Relaxed structures: LaCu2

In LaCu2, every Cu atom was replaced by Ga, Ru or Pd. Each began in the structure of LaCu2, and the atoms and the lattice relaxed within its symmetry.

LaCu2 (P6/mmm), relaxed in PW91 (Quantum ESPRESSO):
{"group": "P6/mmm", "cell": {"a": 4.332, "c": 3.844}, "sites": [["Cu", "2d", "1/3", "2/3", 0.5], ["La", "1a", 0, 0, 0]]}

LaCu2 (P6/mmm), relaxed in r2SCAN+SOC (our DFT code):
{"group": "P6/mmm", "cell": {"a": 4.301, "c": 3.859}, "sites": [["Cu", "2d", "1/3", "2/3", 0.5], ["La", "1a", 0, 0, 0]]}

LaGa2 (P6/mmm), relaxed in PW91 (Quantum ESPRESSO):
{"group": "P6/mmm", "cell": {"a": 4.325, "c": 4.456}, "sites": [["Ga", "2d", "1/3", "2/3", 0.5], ["La", "1a", 0, 0, 0]]}

LaGa2 (P6/mmm), relaxed in r2SCAN+SOC (our DFT code):
{"group": "P6/mmm", "cell": {"a": 4.294, "c": 4.492}, "sites": [["Ga", "2d", "1/3", "2/3", 0.5], ["La", "1a", 0, 0, 0]]}

LaRu2 (P6/mmm), relaxed in r2SCAN (our DFT code):
{"group": "P6/mmm", "cell": {"a": 4.151, "c": 4.576}, "sites": [["La", "1a", 0, 0, 0], ["Ru", "2d", "1/3", "2/3", 0.5]]}

LaRu2 (P6/mmm), relaxed in PBEsol (our DFT code):
{"group": "P6/mmm", "cell": {"a": 4.136, "c": 4.441}, "sites": [["La", "1a", 0, 0, 0], ["Ru", "2d", "1/3", "2/3", 0.5]]}

LaRu2 (P6/mmm), relaxed in PW91 (Quantum ESPRESSO):
{"group": "P6/mmm", "cell": {"a": 4.181, "c": 4.529}, "sites": [["La", "1a", 0, 0, 0], ["Ru", "2d", "1/3", "2/3", 0.5]]}

LaRu2 (P6/mmm), relaxed in r2SCAN+SOC (our DFT code):
{"group": "P6/mmm", "cell": {"a": 4.152, "c": 4.575}, "sites": [["La", "1a", 0, 0, 0], ["Ru", "2d", "1/3", "2/3", 0.5]]}

LaRu2 (P6/mmm), relaxed in PBE (CP2K):
{"group": "P6/mmm", "cell": {"a": 4.192, "c": 4.55}, "sites": [["La", "1a", 0, 0, 0], ["Ru", "2d", "1/3", "2/3", 0.5]]}

LaPd2 (P6/mmm), relaxed in r2SCAN (our DFT code):
{"group": "P6/mmm", "cell": {"a": 4.518, "c": 3.833}, "sites": [["La", "1a", 0, 0, 0], ["Pd", "2d", "1/3", "2/3", 0.5]]}

LaPd2 (P6/mmm), relaxed in PW91 (Quantum ESPRESSO):
{"group": "P6/mmm", "cell": {"a": 4.555, "c": 3.825}, "sites": [["La", "1a", 0, 0, 0], ["Pd", "2d", "1/3", "2/3", 0.5]]}

LaPd2 (P6/mmm), relaxed in r2SCAN+SOC (our DFT code):
{"group": "P6/mmm", "cell": {"a": 4.517, "c": 3.835}, "sites": [["La", "1a", 0, 0, 0], ["Pd", "2d", "1/3", "2/3", 0.5]]}

LaPd2 (P6/mmm), relaxed in PBE (CP2K):
{"group": "P6/mmm", "cell": {"a": 4.563, "c": 3.869}, "sites": [["La", "1a", 0, 0, 0], ["Pd", "2d", "1/3", "2/3", 0.5]]}

LaPd2 (P6/mmm), held on the lattice of LaCu2, relaxed in r2SCAN (our DFT code):
{"group": "P6/mmm", "cell": {"a": 4.302, "c": 3.86}, "sites": [["La", "1a", 0, 0, 0], ["Pd", "2d", "1/3", "2/3", 0.5]]}

LaPd2 (P6/mmm), held on the lattice of LaCu2, relaxed in PBEsol (our DFT code):
{"group": "P6/mmm", "cell": {"a": 4.273, "c": 3.75}, "sites": [["La", "1a", 0, 0, 0], ["Pd", "2d", "1/3", "2/3", 0.5]]}

LaPd2 (P6/mmm), held on the lattice of LaCu2, relaxed in PW91 (Quantum ESPRESSO):
{"group": "P6/mmm", "cell": {"a": 4.334, "c": 3.849}, "sites": [["La", "1a", 0, 0, 0], ["Pd", "2d", "1/3", "2/3", 0.5]]}

LaPd2 (P6/mmm), held on the lattice of LaCu2, relaxed in r2SCAN+SOC (our DFT code):
{"group": "P6/mmm", "cell": {"a": 4.301, "c": 3.859}, "sites": [["La", "1a", 0, 0, 0], ["Pd", "2d", "1/3", "2/3", 0.5]]}

LaPd2 (P6/mmm), held on the lattice of LaCu2, relaxed in PBE (CP2K):
{"group": "P6/mmm", "cell": {"a": 4.368, "c": 3.87}, "sites": [["La", "1a", 0, 0, 0], ["Pd", "2d", "1/3", "2/3", 0.5]]}
